Relaxed structures: Nb3Ge

One point defect at a time was put into Nb3Ge: Ge vacancy; Nb-on-Ge antisite; Nb vacancy. The perfect cell has 32 atoms. Its lattice was held, and the atoms relaxed.

A neutral Nb-on-Ge antisite in Nb3Ge (Pm-3n), 32-atom cell, relaxed in PBEsol (GPAW):
{"group": "Im-3", "cell": {"a": 10.197}, "sites": [["Ge", "6b", 0, 0, 0.5], ["Ge", "8c", 0.25, 0.25, 0.25], ["Nb", "2a", 0, 0, 0], ["Nb", "24g", 0, 0.1246, 0.2533], ["Nb", "24g", 0, 0.3755, 0.2483]]}
